Crystal record: Ag9In2Sb (P2/m)

Ag9In2Sb was built from Ag9In2Sn (Cmmm; itself made from Ag3In by substitution) by replacing Sn by Sb.

The DFT code relaxed the cell in PBEsol, with the DFT code's soft PAW datasets, plane waves to 420 eV, Gaussian smearing of 0.1 eV. A copy was also relaxed with the machine-learned potential MACE-MPA-0.

Computing times, on virtual CPUs of a shared Intel Xeon (Granite Rapids) server
Method | k-points | One run
PBEsol | 6×8×4 | 2.9 min on 2 CPUs
MACE-MPA-0 | n/a | under 1 s on 1 CPU
One run is the wall time to compute the 12-atom cell from scratch, at fixed geometry with those k-points, plus any analysis of its bands, orbitals and charges, which differs between methods.

The relaxed crystal lies within 0.1 Å of the higher symmetry Cmmm. In a test of crystals so near a higher symmetry, about one in twenty had stopped over 1 meV per atom short of its minimum. The density of states is a broadened average over interpolated bands, and can be 20% or more from the value at the Fermi level itself.

The crystal is monoclinic (P2/m). Its primitive cell in extended XYZ format, in Å:
12
Lattice="5.8994 -0.0196 0 0 0 4.1442 -2.9204 -8.8454 0" pbc="T T T"
Ag 4.405 -1.524 2.072
Ag 0.009 -2.979 0
Ag -1.46 -4.423 2.072
Ag 1.49 -4.433 2.072
Ag 2.97 -5.886 0
Ag 1.479 -7.346 2.072
Ag -1.426 -7.341 2.072
Ag 2.95 -0.01 0
Ag 1.5 -1.519 2.072
In 2.958 -2.975 0
In 0.021 -5.89 0
Sb 0 0 0

At 0 K, MACE-MPA-0 finds no imaginary vibration in a supercell of 48 atoms.

Property | Method and value
Formation energy (eV/atom) | PBEsol gives −0.033, MACE-MPA-0 gives −0.023
Volume per atom (Å³) | PBEsol gives 18.04, MACE-MPA-0 gives 19.36
Bulk modulus (GPa) | MACE-MPA-0 gives 71
Density of states within 0.4 eV of E_F (states/eV per atom) | PBEsol gives 0.28

It has no band gap in PBEsol.